Relaxed structures: AuCu14Al

One point defect at a time was put into AuCu14Al: Cu vacancy (site 2 of 7); Au-on-Cu antisite (site 2 of 7). The perfect cell has 48 atoms. Its lattice was held, and the atoms relaxed.

AuCu14Al (Amm2), relaxed in r2SCAN:
{"group": "Amm2", "cell": {"a": 8.388, "b": 5.14, "c": 8.94}, "sites": [["Al", "2b", 0.5, 0, 0.6676], ["Au", "2b", 0.5, 0, 0.168], ["Cu", "2a", 0, 0, 0.5011], ["Cu", "2a", 0, 0, 0.9997], ["Cu", "4c", 0.2417, 0, 0.3373], ["Cu", "4c", 0.2474, 0, 0.835], ["Cu", "4d", 0, 0.2483, 0.7512], ["Cu", "4e", 0.5, 0.2496, 0.9181], ["Cu", "8f", 0.2415, 0.2463, 0.583]]}

AuCu14Al (Amm2), relaxed in PBEsol:
{"group": "Amm2", "cell": {"a": 8.356, "b": 5.121, "c": 8.902}, "sites": [["Al", "2b", 0.5, 0, 0.6674], ["Au", "2b", 0.5, 0, 0.1677], ["Cu", "2a", 0, 0, 0.5011], ["Cu", "2a", 0, 0, 0.9999], ["Cu", "4c", 0.2422, 0, 0.3372], ["Cu", "4c", 0.2473, 0, 0.8351], ["Cu", "4d", 0, 0.2484, 0.7514], ["Cu", "4e", 0.5, 0.2496, 0.9178], ["Cu", "8f", 0.2415, 0.2467, 0.5831]]}

A neutral Cu vacancy (site 2 of 7) in AuCu14Al (Amm2), 48-atom cell, relaxed in r2SCAN:
{"group": "Amm2", "cell": {"a": 8.388, "b": 15.421, "c": 8.94}, "sites": [["Al", "2b", 0.5, 0, 0.3327], ["Al", "4e", 0.5, 0.1668, 0.8322], ["Au", "2b", 0.5, 0, 0.8312], ["Au", "4e", 0.5, 0.1665, 0.3319], ["Cu", "2a", 0, 0, 0.0005], ["Cu", "4c", 0.2375, 0, 0.6602], ["Cu", "4c", 0.2469, 0, 0.166], ["Cu", "4d", 0, 0.0822, 0.2505], ["Cu", "4d", 0, 0.0837, 0.748], ["Cu", "4d", 0, 0.1656, 0.5006], ["Cu", "4d", 0, 0.1667, 0.9992], ["Cu", "4d", 0, 0.2494, 0.7491], ["Cu", "4e", 0.5, 0.083, 0.0814], ["Cu", "4e", 0.5, 0.0832, 0.5813], ["Cu", "4e", 0.5, 0.25, 0.582], ["Cu", "8f", 0.2378, 0.081, 0.4179], ["Cu", "8f", 0.2412, 0.2492, 0.9176], ["Cu", "8f", 0.2413, 0.0846, 0.916], ["Cu", "8f", 0.2413, 0.1662, 0.1633], ["Cu", "8f", 0.2471, 0.1662, 0.6646]]}

A neutral Cu vacancy (site 2 of 7) in AuCu14Al (Amm2), 48-atom cell, relaxed in PBEsol:
{"group": "Amm2", "cell": {"a": 8.356, "b": 15.363, "c": 8.902}, "sites": [["Al", "2b", 0.5, 0, 0.333], ["Al", "4e", 0.5, 0.1668, 0.8324], ["Au", "2b", 0.5, 0, 0.8316], ["Au", "4e", 0.5, 0.1665, 0.3323], ["Cu", "2a", 0, 0, 0.0003], ["Cu", "4c", 0.2382, 0, 0.6605], ["Cu", "4c", 0.2469, 0, 0.1658], ["Cu", "4d", 0, 0.0822, 0.2503], ["Cu", "4d", 0, 0.0836, 0.7475], ["Cu", "4d", 0, 0.1656, 0.5004], ["Cu", "4d", 0, 0.1667, 0.999], ["Cu", "4d", 0, 0.2494, 0.7488], ["Cu", "4e", 0.5, 0.083, 0.0817], ["Cu", "4e", 0.5, 0.0832, 0.5816], ["Cu", "4e", 0.5, 0.25, 0.5823], ["Cu", "8f", 0.2378, 0.0811, 0.4178], ["Cu", "8f", 0.2412, 0.2493, 0.9174], ["Cu", "8f", 0.2413, 0.0844, 0.916], ["Cu", "8f", 0.2418, 0.1662, 0.1634], ["Cu", "8f", 0.247, 0.1662, 0.6645]]}

A neutral Au-on-Cu antisite (site 2 of 7) in AuCu14Al (Amm2), 48-atom cell, relaxed in r2SCAN:
{"group": "Amm2", "cell": {"a": 8.388, "b": 15.421, "c": 8.94}, "sites": [["Al", "2b", 0.5, 0, 0.3319], ["Al", "4e", 0.5, 0.1662, 0.8322], ["Au", "2a", 0, 0, 0.4993], ["Au", "2b", 0.5, 0, 0.834], ["Au", "4e", 0.5, 0.1678, 0.331], ["Cu", "2a", 0, 0, 0.0005], ["Cu", "4c", 0.2479, 0, 0.6674], ["Cu", "4c", 0.2479, 0, 0.1651], ["Cu", "4d", 0, 0.0847, 0.2432], ["Cu", "4d", 0, 0.0856, 0.7547], ["Cu", "4d", 0, 0.1666, 0.999], ["Cu", "4d", 0, 0.1705, 0.5], ["Cu", "4d", 0, 0.2494, 0.7487], ["Cu", "4e", 0.5, 0.0835, 0.0826], ["Cu", "4e", 0.5, 0.0837, 0.582], ["Cu", "4e", 0.5, 0.2495, 0.5813], ["Cu", "8f", 0.242, 0.248, 0.9162], ["Cu", "8f", 0.2421, 0.0846, 0.9185], ["Cu", "8f", 0.2423, 0.1674, 0.1619], ["Cu", "8f", 0.2475, 0.0843, 0.4147], ["Cu", "8f", 0.2476, 0.1667, 0.665]]}

A neutral Au-on-Cu antisite (site 2 of 7) in AuCu14Al (Amm2), 48-atom cell, relaxed in PBEsol:
{"group": "Amm2", "cell": {"a": 8.356, "b": 15.363, "c": 8.902}, "sites": [["Al", "2b", 0.5, 0, 0.3321], ["Al", "4e", 0.5, 0.1662, 0.8324], ["Au", "2a", 0, 0, 0.4991], ["Au", "2b", 0.5, 0, 0.8342], ["Au", "4e", 0.5, 0.1677, 0.3313], ["Cu", "2a", 0, 0, 0.0004], ["Cu", "4c", 0.2478, 0, 0.165], ["Cu", "4c", 0.248, 0, 0.6672], ["Cu", "4d", 0, 0.0847, 0.2433], ["Cu", "4d", 0, 0.0855, 0.7543], ["Cu", "4d", 0, 0.1666, 0.999], ["Cu", "4d", 0, 0.1703, 0.4998], ["Cu", "4d", 0, 0.2494, 0.7486], ["Cu", "4e", 0.5, 0.0834, 0.0828], ["Cu", "4e", 0.5, 0.0837, 0.5823], ["Cu", "4e", 0.5, 0.2495, 0.5815], ["Cu", "8f", 0.2421, 0.2481, 0.9161], ["Cu", "8f", 0.2422, 0.0844, 0.9184], ["Cu", "8f", 0.2428, 0.1674, 0.1621], ["Cu", "8f", 0.2473, 0.0844, 0.4147], ["Cu", "8f", 0.2475, 0.1666, 0.6648]]}
